Relaxed structures: Ga3AlAs3Sb

In Ga3AlAs3Sb, every As atom was replaced by N or P. Each began in the structure of Ga3AlAs3Sb, and the atoms and the lattice relaxed within its symmetry.

Ga3AlAs3Sb (Pmm2), relaxed in PBEsol (VASP):
{"group": "Pmm2", "cell": {"a": 4.096, "b": 4.098, "c": 11.516}, "sites": [["Al", "1d", 0.5, 0.5, 0.2454], ["As", "1b", 0, 0.5, 0.1252], ["As", "1c", 0.5, 0, 0.3656], ["As", "1c", 0.5, 0, 0.884], ["Ga", "1a", 0, 0, 0.0045], ["Ga", "1a", 0, 0, 0.4866], ["Ga", "1d", 0.5, 0.5, 0.7637], ["Sb", "1b", 0, 0.5, 0.6251]]}

Ga3AlN3Sb (Pmm2), unstable to distortion according to a learned potential, relaxed in r2SCAN (VASP):
{"group": "Pmm2", "cell": {"a": 3.122, "b": 3.179, "c": 12.749}, "sites": [["Al", "1d", 0.5, 0.5, 0.2204], ["Ga", "1a", 0, 0, 0.0476], ["Ga", "1a", 0, 0, 0.3942], ["Ga", "1d", 0.5, 0.5, 0.863], ["N", "1b", 0, 0.5, 0.1403], ["N", "1c", 0.5, 0, 0.3046], ["N", "1c", 0.5, 0, 0.9601], ["Sb", "1b", 0, 0.5, 0.5698]]}

Ga3AlN3Sb (Pmm2), unstable to distortion according to a learned potential, relaxed in PBEsol (VASP):
{"group": "Pmm2", "cell": {"a": 3.111, "b": 3.164, "c": 12.417}, "sites": [["Al", "1d", 0.5, 0.5, 0.2212], ["Ga", "1a", 0, 0, 0.043], ["Ga", "1a", 0, 0, 0.4004], ["Ga", "1d", 0.5, 0.5, 0.8538], ["N", "1b", 0, 0.5, 0.1372], ["N", "1c", 0.5, 0, 0.3078], ["N", "1c", 0.5, 0, 0.9525], ["Sb", "1b", 0, 0.5, 0.5842]]}

Ga3AlP3Sb (Pmm2), held on the lattice of Ga3AlAs3Sb, relaxed in r2SCAN (VASP):
{"group": "Pmm2", "cell": {"a": 4.1, "b": 4.102, "c": 11.537}, "sites": [["Al", "1d", 0.5, 0.5, 0.243], ["Ga", "1a", 0, 0, 0.0073], ["Ga", "1a", 0, 0, 0.4797], ["Ga", "1d", 0.5, 0.5, 0.7702], ["P", "1b", 0, 0.5, 0.126], ["P", "1c", 0.5, 0, 0.3602], ["P", "1c", 0.5, 0, 0.8887], ["Sb", "1b", 0, 0.5, 0.6249]]}

Ga3AlP3Sb (Pmm2), held on the lattice of Ga3AlAs3Sb, relaxed in PBEsol (VASP):
{"group": "Pmm2", "cell": {"a": 4.093, "b": 4.101, "c": 11.511}, "sites": [["Al", "1d", 0.5, 0.5, 0.243], ["Ga", "1a", 0, 0, 0.0071], ["Ga", "1a", 0, 0, 0.4797], ["Ga", "1d", 0.5, 0.5, 0.7705], ["P", "1b", 0, 0.5, 0.1255], ["P", "1c", 0.5, 0, 0.3606], ["P", "1c", 0.5, 0, 0.8887], ["Sb", "1b", 0, 0.5, 0.625]]}
